Relaxed structures: Cu3Co3S4Se2

The amount of Cl in Cu3Co3S4Se2 was varied, by putting it in place of one Se atom (3-fold site) in cells of 36 and 24 atoms. In each cell the atoms and the lattice relaxed.

Cl substituting for Se (3-fold site) in Cu3Co3S4Se2 (P3m1), 16.7% Cl, spin-polarized, relaxed in rVV10:
{"group": "P31m", "cell": {"a": 6.369, "c": 17.713}, "sites": [["Cl", "1a", 0, 0, 0.0807], ["Co", "3c", 0, 0.3261, 0.1369], ["Co", "3c", 0, 0.6541, 0.226], ["Co", "3c", 0, 0.6629, 0.8781], ["Cu", "3c", 0, 0.3292, 0.7948], ["Cu", "3c", 0, 0.3334, 0.392], ["Cu", "3c", 0, 0.6662, 0.5949], ["S", "1a", 0, 0, 0.4325], ["S", "1a", 0, 0, 0.5547], ["S", "1a", 0, 0, 0.9064], ["S", "2b", "1/3", "2/3", 0.4321], ["S", "2b", "1/3", "2/3", 0.554], ["S", "2b", "1/3", "2/3", 0.9155], ["S", "3c", 0, 0.3206, 0.26], ["Se", "2b", "1/3", "2/3", 0.0887], ["Se", "3c", 0, 0.663, 0.7322]]}

Cl substituting for Se (3-fold site) in Cu3Co3S4Se2 (P3m1), 25% Cl, spin-polarized, relaxed in rVV10 (doubtful):
24
Lattice="3.6845 0 0 -1.8422 -3.1909 0 0 0 -35.6535" pbc="T T T"
S 0 0 -33.851
Co 1.842 -1.064 -33.226
Cu 0 -2.127 -31.766
Se 1.842 -1.064 -30.659
Cu 1.842 -1.064 -28.228
S 0 0 -27.514
S 0 0 -25.353
Cu 0 -2.127 -24.652
S 0 -2.127 -22.311
Co 1.842 -1.064 -21.675
Co 0 -2.127 -20.112
Se 0 0 -19.252
S 0 0 -16.412
Co 1.842 -1.064 -15.797
Cu 0 -2.127 -14.319
Se 1.842 -1.064 -13.225
Cu 1.842 -1.064 -10.792
S 0 0 -10.082
S 0 0 -7.924
Cu 0 -2.127 -7.209
S 0 -2.127 -4.85
Co 1.842 -1.064 -4.396
Co 0 -2.127 -2.664
Cl 0 0 -1.578
